Crystal record: PtPd2Zn (Pmmm)

This crystal was built from PtPd2Al (Fmmm) by replacing Al by Zn.

How was it computed?
The DFT code relaxed the cell in r2SCAN, with the DFT code's soft PAW datasets, plane waves to 500 eV, Gaussian smearing of 0.1 eV. A copy was also relaxed with the hybrid HSE06 and PBEsol.

Computing times, on virtual CPUs of a shared AMD EPYC server
Method | k-points | One run
r2SCAN | 8×8×8 | 65 s on 1 CPU
PBEsol | 8×8×8 | 32 s on 1 CPU
r2SCAN+SOC | 8×8×8 | 71 s on 2 CPUs
HSE06 | 7×7×7 | 33 s on 8 CPUs
HISS | 7×7×7 | 37 s on 8 CPUs
One run is the wall time to compute the 8-atom cell from scratch, at fixed geometry with those k-points, plus any analysis of its bands, orbitals and charges, which differs between methods.

To within 0.02 Å, the relaxed crystal has the higher symmetry P4/mmm. In a test of crystals so near a higher symmetry, about one in twenty had stopped over 1 meV per atom short of its minimum. The resistivity is only the part that phonons cause in a perfect, ordered crystal, by the Boltzmann equation with harmonic phonons and no thermal expansion. In tests, half of 74 compounds measured 1.1 to 2 times r2SCAN's value, or 1.2 to 2.1 times PBEsol's, in part from their defects. A quarter measured more, carbides often several times as much, and a few about a third less than was computed. Spin-orbit coupling is left out, and can matter with Pt: in tests with Ta, W, Re, Ir and Pt, leaving it out put the resistivity 4 to 36% low. The mean over directions is the inverse of the mean conductivity, and is near a polycrystal's value. HSE06 tends to make a metal's bands too wide and its moments too large, so a GGA is often nearer to measurement.

Where are the atoms?
The crystal is orthorhombic, Pmmm (No. 47), with a = 3.876 Å, b = 3.881 Å, c = 3.882 Å. Its sites are Zn 1e (0, 1/2, 0); Pd 1h (1/2, 1/2, 1/2), 1b (1/2, 0, 0); Pt 1c (0, 0, 1/2).

What does the calculation predict?
Method | Formation energy (eV/atom) | Volume per atom (Å³) | Resistivity from phonons at 300 K (mean over directions), in μΩ cm | Bulk modulus (GPa)
r2SCAN | −0.336 | 14.60 | 13.7 | n/a
HSE06 | −0.418 | 14.69 | n/a | n/a
PBEsol | −0.310 | 14.32 | 12.8 | 204

It has no band gap in r2SCAN, and the states at the Fermi level are mainly Pd d and Pt d. It has none in HSE06 or HISS either.

What is known of its stability?
At 0 K, r2SCAN finds no imaginary vibration in a supercell of 144 atoms.